Relaxed structures from a DFT study of Zr on Be's site in BeO (P63mc)

They can include metastable forms and reference structures, such as a clean host or a free molecule. Learned potentials proposed many of the starting structures, and made any amorphous part.

A periodic cell (Be51O52Zr, charge +1, net moment 1 μB), relaxed in HSE06:
104
Lattice="6.7271 6.991 0 -2.6908 9.3213 0 4.0363 2.3303 8.741" pbc="T T T"
Be 1.404 3.994 0.01
Be 5.274 6.089 0.013
Be 0.013 6.213 -0.001
Be 2.685 6.227 0.003
Be -1.27 8.463 0.008
Be 1.326 8.542 0
Be 3.884 8.538 0.008
Be 0.141 10.853 0.012
Be 2.741 10.884 0.007
Be 5.362 10.999 0.008
Be 1.331 13.161 0.008
Be 4.018 13.238 0.008
O 0.003 6.215 1.647
O -1.342 8.546 1.645
O 1.342 8.547 1.648
O 4.033 8.545 1.645
O 5.39 10.886 1.646
O 1.349 3.882 1.653
O 4.032 3.873 1.661
O 2.696 6.216 1.656
O 5.366 6.213 1.653
O 0.004 10.871 1.654
O 2.706 10.88 1.654
O 4.03 13.216 1.653
O 6.719 8.539 1.872
Be 2.693 3.103 2.198
Be 1.345 5.446 2.188
Be 4.022 5.424 2.201
Be 0.008 7.764 2.192
Be 2.68 7.768 2.192
Be -1.324 10.076 2.248
Be 1.358 10.093 2.187
Be 4.045 10.104 2.187
Be 6.722 10.127 2.245
Be 2.692 12.431 2.194
Be 5.386 12.443 2.188
Be 4.036 14.762 2.186
Be 5.342 7.749 2.268
O 1.347 5.444 3.825
O 0.003 7.766 3.834
O 2.688 7.775 3.83
O 1.351 10.095 3.824
O 4.045 10.095 3.828
O 5.386 12.433 3.827
O 4.041 14.766 3.822
O 2.695 3.107 3.861
O 4.036 5.425 3.86
O 5.361 7.759 3.872
O 8.088 7.753 3.866
O 6.724 10.12 3.865
O 2.687 12.433 3.856
Be 2.696 10.859 4.347
Be 4.054 13.215 4.347
Be 1.333 3.903 4.36
Be 4.037 3.88 4.373
Be 2.68 6.228 4.352
Be 5.395 6.212 4.368
Be 1.342 8.546 4.365
Be 4.027 8.546 4.382
Be 6.729 8.549 4.372
Be 0.007 10.855 4.361
Be 5.375 10.886 4.376
Be 6.732 13.209 4.364
Be 5.388 15.524 4.379
O 2.675 6.244 5.99
O 5.413 6.229 5.996
O 4.036 8.541 6.023
O 9.407 8.513 5.993
O 1.338 8.558 6.018
O 6.734 8.553 6.021
O 2.695 10.846 5.988
O 5.368 10.883 6.02
O 8.043 10.893 5.993
O 4.074 13.212 5.983
O 6.745 13.21 6.016
O 5.383 15.518 6.023
O 4.036 3.884 6.16
Be 4.039 5.575 6.486
Be 8.053 7.736 6.546
Be 2.676 7.799 6.549
Be 5.396 7.787 6.548
Be 9.295 10.029 6.457
Be 1.34 10.104 6.54
Be 4.044 10.081 6.549
Be 6.697 10.103 6.545
Be 2.813 12.361 6.476
Be 5.418 12.433 6.548
Be 8.082 12.438 6.54
Be 4.047 14.75 6.542
Be 6.733 14.759 6.553
O 4.066 5.796 8.107
O 9.055 9.894 8.107
O 3.024 12.276 8.102
O 6.709 5.402 8.208
O 8.018 7.681 8.206
O 2.654 7.843 8.204
O 5.415 7.82 8.203
O 4.056 10.052 8.2
O 6.65 10.101 8.2
O 5.481 12.431 8.206
O 8.132 12.414 8.207
O 6.736 14.762 8.211
O 8.055 17.148 8.209
Zr 3.978 3.834 8.525

A periodic cell (Be51O52Zr, net moment 2 μB), relaxed in HSE06:
104
Lattice="6.7271 6.991 0 -2.6908 9.3213 0 4.0363 2.3303 8.741" pbc="T T T"
Be 1.382 3.996 0.009
Be 5.276 6.126 0.011
Be 2.694 6.231 -0.001
Be -1.265 8.458 0.006
Be 3.919 8.52 0.006
Be 0.129 10.83 0.011
Be 2.745 10.88 0.008
Be 5.358 11.008 0.008
Be 1.32 13.158 0.008
Be 4.007 13.25 0.008
O -1.341 8.539 1.65
O 1.351 3.89 1.656
O 4.03 3.87 1.66
O 0.002 6.211 1.651
O 2.696 6.219 1.657
O 5.364 6.209 1.658
O 1.339 8.545 1.651
O 4.028 8.546 1.65
O 0.011 10.866 1.658
O 2.706 10.879 1.657
O 5.386 10.892 1.652
O 4.026 13.217 1.657
O 6.725 8.546 1.897
Be 2.688 3.1 2.195
Be 1.347 5.445 2.188
Be 4.026 5.426 2.2
Be 0.003 7.764 2.192
Be 2.685 7.771 2.19
Be 5.372 7.767 2.232
Be -1.342 10.092 2.232
Be 1.357 10.092 2.187
Be 4.048 10.099 2.185
Be 6.727 10.107 2.232
Be 2.689 12.43 2.196
Be 5.382 12.441 2.189
Be 4.032 14.768 2.183
O 1.346 5.445 3.825
O 0.002 7.764 3.837
O 2.686 7.776 3.831
O 1.352 10.093 3.824
O 4.046 10.095 3.829
O 2.689 12.429 3.849
O 5.385 12.434 3.83
O 4.039 14.765 3.823
O 2.69 3.104 3.851
O 4.032 5.426 3.852
O 8.093 7.747 3.87
O 5.356 7.757 3.87
O 6.723 10.128 3.87
Be 1.336 3.899 4.366
Be 4.033 3.879 4.399
Be 2.682 6.226 4.354
Be 5.388 6.215 4.365
Be 1.341 8.547 4.368
Be 4.03 8.542 4.379
Be 6.728 8.547 4.355
Be 0.005 10.858 4.365
Be 2.696 10.86 4.35
Be 5.377 10.885 4.378
Be 4.048 13.214 4.35
Be 6.732 13.207 4.368
Be 5.385 15.525 4.38
O 2.67 6.247 5.984
O 5.413 6.23 5.993
O 4.035 8.538 6.023
O 9.408 8.512 5.992
O 1.333 8.557 6.017
O 6.735 8.553 6.015
O 2.695 10.838 5.982
O 5.367 10.882 6.022
O 8.044 10.895 5.993
O 4.075 13.21 5.981
O 6.744 13.21 6.017
O 5.377 15.514 6.025
O 4.037 3.882 6.088
Be 4.038 5.568 6.509
Be 9.305 10.034 6.511
Be 1.338 10.111 6.546
Be 6.706 10.103 6.549
Be 2.806 12.361 6.502
Be 8.089 12.433 6.547
Be 4.031 14.742 6.549
Be 8.057 7.739 6.55
Be 2.673 7.797 6.554
Be 5.398 7.784 6.55
Be 4.041 10.079 6.555
Be 5.414 12.431 6.554
Be 6.728 14.758 6.556
O 4.037 5.882 8.099
O 9.03 9.875 8.1
O 3.083 12.205 8.092
O 6.693 5.391 8.211
O 8.018 7.672 8.207
O 5.427 7.829 8.203
O 2.635 7.862 8.206
O 4.067 10.028 8.203
O 6.65 10.105 8.201
O 5.493 12.431 8.208
O 8.128 12.422 8.208
O 6.728 14.76 8.212
O 8.053 17.142 8.21
Zr 4.031 3.884 8.465
Be 4.05 8.534 8.739
Be 5.365 10.869 8.739

A periodic cell (Be51O52Zr, charge -1, net moment 1 μB), relaxed in HSE06:
104
Lattice="6.7271 6.991 0 -2.6908 9.3213 0 4.0363 2.3303 8.741" pbc="T T T"
Be 5.292 6.116 0.02
Be 0.015 6.226 0.003
Be 2.72 6.26 0.009
Be 3.943 8.511 0.032
Be 1.318 13.153 0.004
Be 3.986 13.264 -0.001
Be 1.429 4.065 0.078
Be 5.34 11.076 0.091
O -1.36 8.55 1.636
O 1.337 8.548 1.646
O -0.005 10.864 1.636
O 2.695 10.872 1.642
O 1.374 3.922 1.699
O 4.031 3.869 1.659
O 0.001 6.224 1.656
O 2.705 6.231 1.671
O 5.361 6.205 1.668
O 4.026 8.543 1.663
O 5.366 10.924 1.701
O 4.021 13.228 1.651
O 6.703 8.59 1.775
Be 2.69 3.097 2.197
Be 4.027 5.421 2.223
Be 1.35 5.469 2.22
Be -0.009 7.78 2.188
Be 2.684 7.777 2.199
Be 5.379 7.777 2.208
Be -1.373 10.112 2.184
Be 1.344 10.096 2.174
Be 4.038 10.103 2.189
Be 6.726 10.126 2.22
Be 2.693 12.42 2.179
Be 5.378 12.464 2.212
Be 4.022 14.771 2.189
O 2.675 3.079 3.821
O 1.346 5.458 3.844
O -0.012 7.781 3.821
O 2.685 7.783 3.829
O 8.059 7.751 3.828
O 1.342 10.091 3.811
O 4.05 10.081 3.823
O 2.716 12.397 3.802
O 5.384 12.436 3.829
O 4.022 14.759 3.829
O 4.024 5.401 3.875
O 5.363 7.752 3.854
O 6.721 10.118 3.853
Be 2.7 10.837 4.343
Be 4.044 13.203 4.348
Be 4.047 3.799 4.401
Be 1.339 3.902 4.358
Be 2.68 6.232 4.38
Be 5.362 6.199 4.393
Be 1.327 8.545 4.363
Be 4.036 8.538 4.38
Be 6.721 8.547 4.361
Be -0.017 10.844 4.354
Be 5.381 10.886 4.373
Be 6.724 13.218 4.421
Be 5.364 15.527 4.378
O 4.1 3.486 5.948
O 5.381 6.24 6.027
O 2.674 6.357 5.983
O 4.053 8.536 6.028
O 1.306 8.559 6.003
O 6.73 8.559 6.013
O 2.739 10.738 5.97
O 8.07 10.849 5.966
O 5.383 10.877 6.014
O 4.046 13.19 5.968
O 6.649 13.261 5.987
O 5.33 15.517 6.02
O 6.677 17.761 5.977
Be 2.809 12.278 6.431
Be 2.618 3.005 6.464
Be 1.323 10.088 6.521
Be 6.729 10.123 6.541
Be 5.432 12.451 6.527
Be 3.989 14.724 6.546
Be 6.7 14.724 6.533
Be 8.039 7.721 6.552
Be 2.643 7.844 6.555
Be 5.408 7.795 6.562
Be 4.07 10.062 6.553
Be 3.965 5.759 6.702
Be 8.673 12.14 6.755
O 9.052 9.841 8.119
O 2.996 12.228 8.063
O 6.675 5.4 8.218
O 8.019 7.67 8.217
O 2.613 7.907 8.213
O 5.461 7.886 8.214
O 4.063 10.057 8.207
O 6.671 10.131 8.204
O 5.46 12.432 8.201
O 6.716 14.757 8.21
O 8.041 17.135 8.193
Zr 3.977 4.018 8.252
O 4.062 6.06 8.285
O 8.16 12.42 8.284
Be 2.735 10.81 8.729
Be 5.368 10.882 8.732
Be 4.119 13.16 8.728
Be 6.771 13.201 8.717

A periodic cell (Be51O52Zr, charge -2), relaxed in HSE06:
104
Lattice="6.7271 6.991 0 -2.6908 9.3213 0 4.0363 2.3303 8.741" pbc="T T T"
Be 5.28 6.123 0.026
Be 2.727 6.265 0.002
Be 3.946 8.504 0.031
Be 1.308 13.142 0.001
Be 1.409 4.047 0.077
Be 5.33 11.074 0.085
O -1.358 8.547 1.639
O 1.334 8.549 1.65
O -0.005 10.86 1.636
O 2.693 10.868 1.636
O 4.023 13.229 1.644
O 1.374 3.929 1.699
O 4.029 3.865 1.657
O 0.002 6.224 1.656
O 2.707 6.234 1.67
O 5.364 6.2 1.675
O 4.022 8.546 1.67
O 5.359 10.924 1.703
O 6.717 8.594 1.805
Be 2.682 3.094 2.191
Be 4.029 5.422 2.222
Be 1.354 5.469 2.22
Be -0.011 7.78 2.19
Be 2.687 7.779 2.202
Be 5.392 7.784 2.19
Be -1.374 10.117 2.191
Be 1.342 10.099 2.175
Be 4.037 10.102 2.189
Be 6.73 10.125 2.215
Be 2.696 12.417 2.166
Be 5.378 12.461 2.207
Be 4.023 14.773 2.188
O 2.663 3.078 3.801
O 1.35 5.463 3.842
O -0.01 7.784 3.821
O 2.686 7.784 3.832
O 5.364 7.76 3.848
O 8.062 7.75 3.839
O 1.342 10.094 3.812
O 4.049 10.084 3.824
O 2.729 12.393 3.775
O 5.388 12.439 3.822
O 4.026 14.76 3.825
O 4.028 5.403 3.865
O 6.718 10.125 3.855
Be 4.044 13.203 4.342
Be 4.048 3.787 4.377
Be 1.34 3.905 4.365
Be 2.688 6.227 4.398
Be 5.364 6.21 4.389
Be 1.329 8.547 4.371
Be 4.039 8.54 4.382
Be 6.723 8.554 4.364
Be 2.698 10.843 4.352
Be -0.017 10.856 4.38
Be 5.382 10.89 4.374
Be 6.727 13.221 4.424
Be 5.363 15.529 4.391
O 4.098 3.415 5.863
O 2.704 6.348 5.986
O 5.406 6.287 6.005
O 4.056 8.541 6.028
O 1.309 8.555 6.005
O 6.734 8.574 6.017
O 2.745 10.732 5.971
O 5.379 10.881 6.014
O 8.055 10.859 5.96
O 4.048 13.188 5.952
O 6.632 13.272 5.98
O 5.324 15.518 6.026
O 6.674 17.755 5.991
Be 2.792 12.311 6.426
Be 2.638 3.074 6.522
Be 1.319 10.098 6.521
Be 6.738 10.135 6.545
Be 5.426 12.456 6.523
Be 6.693 14.727 6.53
Be 8.043 7.727 6.559
Be 2.65 7.823 6.555
Be 5.413 7.807 6.561
Be 4.066 10.066 6.556
Be 3.949 14.713 6.557
Be 4.04 5.712 6.731
Be 8.76 12.097 6.769
O 8.997 9.812 8.147
O 3.002 12.206 8.054
Zr 3.986 4.01 8.223
O 6.671 5.394 8.226
O 8.009 7.649 8.224
O 2.602 7.914 8.213
O 5.467 7.887 8.217
O 4.058 10.045 8.214
O 6.65 10.141 8.209
O 5.454 12.435 8.2
O 6.712 14.755 8.21
O 8.034 17.135 8.196
O 4.042 6.076 8.3
O 8.155 12.421 8.283
Be 4.051 8.541 8.739
Be 2.727 10.807 8.726
Be 5.355 10.885 8.731
Be 4.097 13.155 8.725
Be 6.774 13.194 8.704
Be 8.016 15.6 8.732

A periodic cell (Be51O52Zr, charge -3, net moment 1 μB), relaxed in HSE06:
104
Lattice="6.7271 6.991 0 -2.6908 9.3213 0 4.0363 2.3303 8.741" pbc="T T T"
Be 1.355 3.993 0.048
Be 5.281 6.155 0.043
Be 3.916 8.543 0.037
Be 5.339 10.996 0.042
Be -1.243 8.413 0.116
Be 0.167 10.815 0.102
O 4.038 3.884 1.624
O 0.011 6.194 1.647
O 2.685 6.238 1.61
O 1.334 8.54 1.65
O 2.709 10.862 1.629
O 4.044 13.211 1.626
O 1.351 3.91 1.678
O 5.392 6.21 1.675
O 4.011 8.565 1.696
O 0.067 10.871 1.727
O 5.358 10.894 1.702
O -1.333 8.472 1.754
O 6.743 8.548 1.88
Be 2.673 3.092 2.143
Be 4.031 5.473 2.118
Be 2.719 12.414 2.116
Be 1.356 5.448 2.191
Be 0.015 7.74 2.232
Be 2.681 7.775 2.197
Be 5.381 7.774 2.231
Be -1.318 10.071 2.239
Be 1.374 10.083 2.218
Be 4.037 10.103 2.21
Be 6.725 10.11 2.236
Be 5.384 12.438 2.196
Be 4.035 14.742 2.218
O 2.628 3.073 3.715
O 4.034 5.507 3.691
O 2.729 12.402 3.709
O 1.361 5.441 3.819
O 0.019 7.739 3.84
O 2.7 7.768 3.82
O 1.364 10.078 3.832
O 4.052 10.091 3.836
O 5.401 12.428 3.826
O 4.032 14.749 3.836
O 8.091 7.743 3.862
O 5.372 7.769 3.864
O 6.722 10.121 3.872
Be 4.013 3.897 4.011
Be 1.359 3.884 4.371
Be 2.707 6.216 4.361
Be 5.389 6.207 4.363
Be 1.355 8.529 4.438
Be 4.032 8.539 4.39
Be 6.742 8.537 4.373
Be 0.013 10.86 4.367
Be 2.695 10.863 4.359
Be 5.381 10.88 4.393
Be 4.044 13.205 4.356
Be 6.746 13.201 4.396
Be 5.397 15.519 4.441
O 3.938 3.952 5.47
O 2.738 10.872 5.937
O 4.064 13.16 5.937
O 2.705 6.197 5.981
O 5.366 6.235 5.963
O 1.38 8.406 5.986
O 4.048 8.534 6.018
O 6.739 8.548 6.014
O 9.399 8.582 5.962
O 5.379 10.865 6.022
O 8.059 10.884 5.99
O 6.734 13.171 6.018
O 5.501 15.58 5.994
Be 2.422 12.586 6.334
Be 2.852 3.168 6.418
Be 4.068 5.274 6.418
Be 5.399 7.743 6.531
Be 8.117 7.734 6.515
Be 2.677 7.752 6.532
Be 4.007 10.099 6.542
Be 6.743 10.102 6.543
Be 5.371 12.437 6.536
Be 8.122 12.409 6.54
Be 6.756 14.785 6.506
Be 6.107 5.028 6.796
Be 1.383 10.852 6.794
O 8.034 7.688 8.201
O 2.637 7.846 8.208
O 5.438 7.811 8.191
O 4.064 9.991 8.204
O 6.642 10.121 8.2
O 5.5 12.435 8.199
O 8.109 12.435 8.22
O 6.732 14.76 8.205
O 6.681 5.376 8.294
O 4.009 5.871 8.315
O 9.021 9.912 8.308
O 8.064 17.163 8.284
Zr 4.123 3.833 8.378
O 3.148 12.15 8.507
Be 4.051 8.498 8.715
Be 6.737 8.574 8.697
Be 5.339 10.875 8.719
Be 6.782 13.211 8.714
Be 5.356 15.491 8.681
Be 8.05 15.592 8.69

A periodic cell (Be51O52Zr, charge -4), relaxed in HSE06:
104
Lattice="6.7271 6.991 0 -2.6908 9.3213 0 4.0363 2.3303 8.741" pbc="T T T"
Be 1.383 4.016 0.08
Be 5.285 6.121 0.08
Be -1.264 8.435 0.101
Be 3.901 8.529 0.099
Be 0.139 10.818 0.084
Be 5.343 11.019 0.103
O 4.039 3.879 1.619
O 0.007 6.2 1.645
O 2.685 6.25 1.608
O 1.326 8.542 1.645
O 2.697 10.852 1.61
O 4.051 13.214 1.609
O 1.377 3.935 1.71
O 5.399 6.177 1.712
O -1.342 8.483 1.741
O 3.986 8.574 1.746
O 0.051 10.868 1.712
O 5.334 10.911 1.748
O 6.73 8.555 1.86
Be 2.673 3.091 2.136
Be 4.024 5.471 2.117
Be 2.732 12.402 2.078
Be 1.354 5.464 2.206
Be 0.006 7.749 2.224
Be 2.667 7.779 2.212
Be 5.371 7.768 2.223
Be -1.335 10.08 2.226
Be 1.365 10.087 2.205
Be 4.017 10.112 2.231
Be 6.722 10.124 2.223
Be 5.378 12.45 2.211
Be 4.038 14.732 2.225
O 2.627 3.073 3.701
O 4.019 5.507 3.68
O 2.758 12.379 3.654
O 1.345 5.46 3.821
O 0.011 7.76 3.823
O 2.686 7.774 3.824
O 8.077 7.754 3.847
O 1.358 10.085 3.822
O 5.387 12.435 3.824
O 4.034 14.743 3.839
Be 4.041 3.878 3.928
O 5.369 7.772 3.858
O 4.039 10.091 3.852
O 6.711 10.125 3.859
Be 1.343 3.903 4.361
Be 2.687 6.219 4.363
Be 5.382 6.208 4.361
Be 1.341 8.532 4.439
Be 4.025 8.537 4.394
Be 6.735 8.548 4.373
Be 0.004 10.868 4.36
Be 2.687 10.868 4.362
Be 5.375 10.891 4.393
Be 4.033 13.199 4.361
Be 6.724 13.219 4.438
Be 5.394 15.528 4.44
O 4.061 3.882 5.375
O 2.75 6.215 5.945
O 5.378 6.245 5.948
O 9.396 8.592 5.944
O 2.723 10.862 5.946
O 8.05 10.861 5.945
O 4.009 13.149 5.946
O 1.37 8.401 5.981
O 4.045 8.537 6.019
O 6.73 8.562 6.011
O 5.366 10.871 6.018
O 6.594 13.253 5.98
O 5.492 15.619 5.985
Be 2.948 3.245 6.334
Be 4.039 5.154 6.34
Be 2.458 12.569 6.348
Be 2.663 7.731 6.52
Be 5.397 7.74 6.524
Be 8.119 7.76 6.508
Be 4.002 10.099 6.535
Be 6.748 10.13 6.526
Be 5.368 12.468 6.516
Be 6.729 14.755 6.478
Be 6.062 5.048 6.795
Be 1.347 10.871 6.793
Be 8.752 12.04 6.797
O 8.032 7.682 8.2
O 2.638 7.845 8.203
O 5.443 7.828 8.188
O 4.053 10.01 8.203
O 6.642 10.132 8.194
O 5.477 12.429 8.197
O 6.73 14.755 8.204
Zr 4.027 3.884 8.35
O 6.676 5.382 8.288
O 8.146 12.41 8.286
O 8.056 17.159 8.278
O 4.03 5.906 8.486
O 9.002 9.872 8.484
O 3.09 12.181 8.475
Be 4.048 8.505 8.71
Be 6.746 8.585 8.69
Be 5.338 10.879 8.711
Be 6.785 13.195 8.669
Be 5.355 15.483 8.661
Be 8.049 15.588 8.669

A periodic cell (Be51O52Zr, charge -2, net moment 2 μB), relaxed in HSE06:
104
Lattice="6.7271 6.991 0 -2.6908 9.3213 0 4.0363 2.3303 8.741" pbc="T T T"
Be 5.318 6.1 0.01
Be 2.754 6.299 0.002
Be 4.103 8.591 0.003
Be 1.302 13.158 0.005
Be 1.444 4.085 0.074
Be 5.318 10.966 0.064
O -1.355 8.529 1.644
O 1.34 8.545 1.644
O -0.006 10.858 1.644
O 1.378 3.924 1.698
O 4.022 3.871 1.663
O 0.002 6.213 1.653
O 2.71 6.236 1.673
O 5.368 6.198 1.669
O 4.034 8.551 1.669
O 2.676 10.878 1.654
O 5.359 10.918 1.703
O 4.015 13.219 1.653
O 6.736 8.572 1.803
Be 2.685 3.094 2.2
Be 4.029 5.425 2.222
Be 1.353 5.467 2.217
Be -0.004 7.769 2.181
Be 2.698 7.786 2.185
Be 5.391 7.786 2.188
Be -1.365 10.097 2.191
Be 1.343 10.093 2.175
Be 4.036 10.102 2.18
Be 6.719 10.115 2.206
Be 2.686 12.418 2.183
Be 5.374 12.45 2.199
Be 4.022 14.762 2.189
O 2.673 3.077 3.823
O 1.341 5.46 3.84
O 8.063 7.743 3.837
O -0.012 7.78 3.815
O 2.685 7.787 3.822
O 1.341 10.087 3.813
O 4.048 10.083 3.825
O 2.712 12.395 3.804
O 5.375 12.434 3.823
O 4.02 14.754 3.831
O 4.022 5.402 3.876
O 5.366 7.754 3.851
O 6.72 10.119 3.852
Be 2.699 10.834 4.349
Be 4.046 3.796 4.413
Be 1.338 3.905 4.368
Be 2.672 6.236 4.382
Be 5.359 6.205 4.391
Be 1.326 8.541 4.364
Be 4.037 8.537 4.378
Be 6.724 8.55 4.361
Be -0.016 10.842 4.363
Be 5.381 10.886 4.373
Be 4.036 13.198 4.355
Be 6.712 13.22 4.415
Be 5.362 15.523 4.383
O 4.105 3.471 5.947
O 5.38 6.255 6.017
O 2.658 6.377 5.966
O 4.055 8.534 6.026
O 1.294 8.557 5.999
O 6.735 8.569 6.011
O 2.739 10.725 5.973
O 5.382 10.878 6.017
O 8.071 10.855 5.965
O 4.027 13.185 5.974
O 6.606 13.279 5.967
O 5.314 15.524 6.02
O 6.68 17.755 5.972
Be 2.626 3.019 6.493
Be 1.32 10.082 6.528
Be 2.8 12.263 6.461
Be 5.418 12.453 6.531
Be 3.971 14.723 6.548
Be 6.683 14.728 6.534
Be 8.041 7.729 6.557
Be 2.63 7.842 6.566
Be 5.416 7.805 6.567
Be 4.074 10.054 6.563
Be 6.747 10.139 6.559
Be 3.946 5.799 6.705
Be 8.708 12.137 6.807
O 9.115 9.784 8.097
O 3.008 12.164 8.082
Zr 4.006 4.088 8.24
O 6.663 5.389 8.22
O 8.018 7.664 8.22
O 2.599 7.893 8.208
O 5.5 7.911 8.214
O 4.082 10.025 8.211
O 6.718 10.16 8.206
O 5.426 12.434 8.2
O 8.005 12.527 8.24
O 6.68 14.781 8.208
O 8.051 17.096 8.194
O 4.092 6.127 8.271
Be 4.049 8.518 8.732
Be 2.739 10.779 8.732
Be 5.393 10.876 8.724
Be 4.092 13.132 8.731
Be 6.708 13.232 8.714
Be 8.019 15.569 8.735

A periodic cell (Be51O52Zr, charge +2), relaxed in DD-RSH-CAM:
104
Lattice="6.7271 6.991 0 -2.6908 9.3213 0 4.0363 2.3303 8.741" pbc="T T T"
Be 1.422 4.006 0.014
Be 5.289 6.087 0.015
Be 0.014 6.212 0
Be 2.685 6.228 0.002
Be -1.275 8.417 0.012
Be 1.335 8.533 0
Be 3.888 8.55 0.012
Be 0.157 10.859 0.015
Be 2.724 10.885 0.005
Be 5.319 11.017 0.012
Be 1.337 13.172 0.005
Be 4.013 13.229 0.005
O 1.345 3.882 1.65
O 0.001 6.215 1.647
O 5.369 6.216 1.649
O -1.345 8.548 1.641
O 1.344 8.544 1.647
O 4.039 8.546 1.642
O 5.39 10.883 1.643
O 4.029 3.874 1.659
O 2.693 6.216 1.654
O 0.002 10.867 1.65
O 2.704 10.877 1.652
O 4.029 13.216 1.652
O 6.726 8.545 1.823
Be 2.696 3.104 2.197
Be 4.018 5.425 2.193
Be 1.345 5.457 2.191
Be 0.013 7.758 2.195
Be 2.676 7.766 2.192
Be 1.367 10.087 2.19
Be 4.038 10.105 2.195
Be 2.692 12.428 2.187
Be 5.382 12.451 2.192
Be 4.034 14.755 2.193
Be 5.308 7.731 2.273
Be -1.278 10.053 2.273
Be 6.725 10.18 2.273
O 1.345 5.443 3.825
O 0.001 7.766 3.832
O 2.688 7.774 3.827
O 1.349 10.094 3.824
O 4.043 10.096 3.829
O 5.384 12.431 3.827
O 4.04 14.764 3.827
O 2.695 3.108 3.859
O 4.034 5.426 3.857
O 5.367 7.762 3.861
O 8.085 7.755 3.861
O 6.725 10.116 3.861
O 2.685 12.432 3.855
Be 4.037 3.881 4.313
Be 2.674 6.231 4.349
Be 2.694 10.855 4.345
Be 4.055 13.213 4.345
Be 1.335 3.905 4.365
Be 5.396 6.213 4.364
Be 1.341 8.543 4.365
Be 4.024 8.547 4.38
Be 6.728 8.547 4.38
Be 0.011 10.855 4.364
Be 5.37 10.887 4.38
Be 6.728 13.209 4.364
Be 5.389 15.519 4.38
O 2.677 6.239 5.993
O 5.404 6.227 5.999
O 4.037 8.54 6.021
O 9.409 8.522 5.999
O 1.337 8.554 6.018
O 6.732 8.551 6.019
O 2.694 10.849 5.99
O 5.371 10.879 6.021
O 8.051 10.889 5.999
O 4.064 13.208 5.99
O 6.739 13.209 6.017
O 5.378 15.522 6.023
O 4.036 3.884 6.213
Be 4.037 5.567 6.444
Be 9.306 10.036 6.446
Be 2.804 12.362 6.438
Be 8.054 7.739 6.543
Be 2.676 7.8 6.541
Be 5.394 7.789 6.542
Be 1.34 10.091 6.532
Be 4.047 10.078 6.542
Be 6.701 10.101 6.541
Be 5.415 12.428 6.541
Be 8.071 12.443 6.532
Be 4.047 14.752 6.536
Be 6.728 14.758 6.55
O 4.039 5.734 8.126
O 9.157 9.95 8.126
O 2.953 12.279 8.123
O 6.698 5.4 8.212
O 8.03 7.704 8.207
O 2.656 7.835 8.204
O 5.409 7.808 8.203
O 4.058 10.054 8.2
O 6.676 10.1 8.201
O 5.459 12.425 8.205
O 8.12 12.42 8.209
O 6.727 14.759 8.211
O 8.057 17.135 8.21
Zr 4.037 3.879 8.602

A periodic cell (Be51O52Zr, charge +1, net moment 1 μB), relaxed in DD-RSH-CAM:
104
Lattice="6.7271 6.991 0 -2.6908 9.3213 0 4.0363 2.3303 8.741" pbc="T T T"
Be 1.398 3.997 0.006
Be 5.272 6.091 0.011
Be 0.013 6.215 -0.001
Be 2.682 6.226 0.002
Be -1.266 8.462 0.006
Be 1.329 8.54 0
Be 3.884 8.534 0.007
Be 0.142 10.851 0.008
Be 2.738 10.884 0.006
Be 5.363 11 0.005
Be 1.33 13.164 0.005
Be 4.019 13.236 0.007
O 0.003 6.215 1.648
O -1.341 8.546 1.645
O 1.342 8.547 1.649
O 4.032 8.544 1.646
O 5.39 10.886 1.646
O 1.349 3.883 1.652
O 4.032 3.873 1.661
O 2.694 6.216 1.656
O 5.365 6.211 1.653
O 0.004 10.871 1.653
O 2.705 10.88 1.654
O 4.03 13.216 1.653
O 6.719 8.538 1.874
Be 2.693 3.103 2.194
Be 1.345 5.446 2.188
Be 4.022 5.425 2.199
Be 0.008 7.764 2.192
Be 2.679 7.767 2.192
Be 1.358 10.093 2.187
Be 4.044 10.104 2.186
Be 6.723 10.125 2.247
Be 2.692 12.43 2.191
Be 5.386 12.442 2.188
Be 4.036 14.761 2.185
Be 5.343 7.749 2.27
Be -1.324 10.077 2.252
O 1.347 5.444 3.826
O 0.002 7.766 3.835
O 2.688 7.774 3.831
O 1.351 10.095 3.825
O 4.045 10.096 3.828
O 5.386 12.433 3.827
O 4.041 14.766 3.823
O 2.695 3.107 3.86
O 4.036 5.424 3.859
O 5.361 7.759 3.872
O 8.088 7.753 3.867
O 6.724 10.12 3.865
O 2.686 12.433 3.855
Be 2.696 10.859 4.348
Be 4.054 13.215 4.347
Be 1.333 3.902 4.361
Be 4.037 3.88 4.363
Be 2.68 6.227 4.353
Be 5.394 6.213 4.369
Be 1.342 8.546 4.365
Be 4.027 8.546 4.381
Be 6.729 8.549 4.372
Be 0.007 10.855 4.362
Be 5.376 10.886 4.375
Be 6.732 13.209 4.363
Be 5.389 15.525 4.378
O 2.676 6.245 5.991
O 5.411 6.23 5.996
O 4.036 8.543 6.023
O 9.406 8.515 5.994
O 1.338 8.559 6.018
O 6.732 8.552 6.021
O 2.698 10.847 5.989
O 5.369 10.882 6.02
O 8.044 10.89 5.994
O 4.075 13.21 5.983
O 6.746 13.21 6.016
O 5.382 15.518 6.023
O 4.036 3.883 6.17
Be 4.039 5.579 6.488
Be 8.053 7.736 6.545
Be 2.676 7.8 6.548
Be 5.395 7.788 6.547
Be 9.292 10.027 6.46
Be 1.341 10.104 6.539
Be 4.045 10.081 6.548
Be 6.697 10.102 6.544
Be 2.818 12.359 6.477
Be 5.42 12.432 6.546
Be 8.082 12.438 6.539
Be 4.046 14.75 6.541
Be 6.733 14.76 6.553
O 4.064 5.794 8.106
O 9.058 9.898 8.111
O 3.024 12.276 8.103
O 6.71 5.404 8.208
O 8.02 7.684 8.207
O 2.654 7.842 8.205
O 5.415 7.821 8.204
O 4.057 10.052 8.202
O 6.652 10.101 8.201
O 5.479 12.431 8.206
O 8.129 12.415 8.207
O 6.735 14.762 8.211
O 8.055 17.147 8.21
Zr 3.982 3.833 8.524
